Triclinic La2YIn3Se5S from first principles

La2YIn3Se5S was modelled from La2YIn3Te6 (C2/m) by replacing Te by S, then replacing 83.3% of the S by Se in an ordered pattern.

We optimised the atoms and lattice with plane-wave HSE06 in VASP. For comparison we relaxed it with r2SCAN (VASP) and the machine-learned potential SevenNet-l3i5.

Computing times, on virtual CPUs of a shared Intel Xeon server
Method | k-points | One run
HSE06 (VASP) | 2×2×2 | 9.1 min on 16 CPUs
r2SCAN (VASP) | 4×4×3 | 3.3 min on 16 CPUs
SevenNet-l3i5 | n/a | under 1 s on 1 CPU
One run is the wall time to compute the 12-atom cell from scratch, at fixed geometry with those k-points, plus any analysis of its bands, orbitals and charges, which differs between methods. Semilocal runs correct the energies, forces and stresses of HSE06 (VASP) for a coarse k-mesh, and a single run's time leaves them out.

The formation energy's elemental references include the S8 molecule. The HSE06 k-mesh is coarse, which can put its gap about 0.05 eV off.

The crystal is triclinic (P1). Its primitive cell in extended XYZ format, in Å:
12
Lattice="1.1503 -3.5321 -6.4107 1.1214 -3.5253 6.4019 -8.0527 -0.0154 0.018" pbc="T T T"
Y -5.77 -7.05 -0.024
In -2.848 -3.547 -0.036
In -2.811 -3.531 -4.238
In -2.93 -3.492 4.278
Se -5.739 -1.76 -0.006
Se -0.042 -5.295 0.038
Se -1.18 -1.64 2.022
Se -4.588 -5.444 2.068
Se -1.185 -1.643 -2.067
S -4.777 -5.498 -2.024
La -6.881 -3.578 -2.12
La -6.879 -3.51 2.186

Property | HSE06 | r2SCAN | SevenNet-l3i5
Band gap (eV) | 1.64 | 1.34 | n/a
Formation energy (eV/atom) | −1.518 | −1.559 | −1.337
Volume per atom (Å³) | 30.36 | 30.33 | 31.30
Harmonic-mean electron mass (m_e) | n/a | 0.776 | n/a
Harmonic-mean hole mass (m_e) | n/a | 0.31 | n/a

In HSE06 the gap is indirect; the valence edge is mainly Se p and In s. PBEsol in the program VASP disagrees on the band gap, giving 0.80 eV.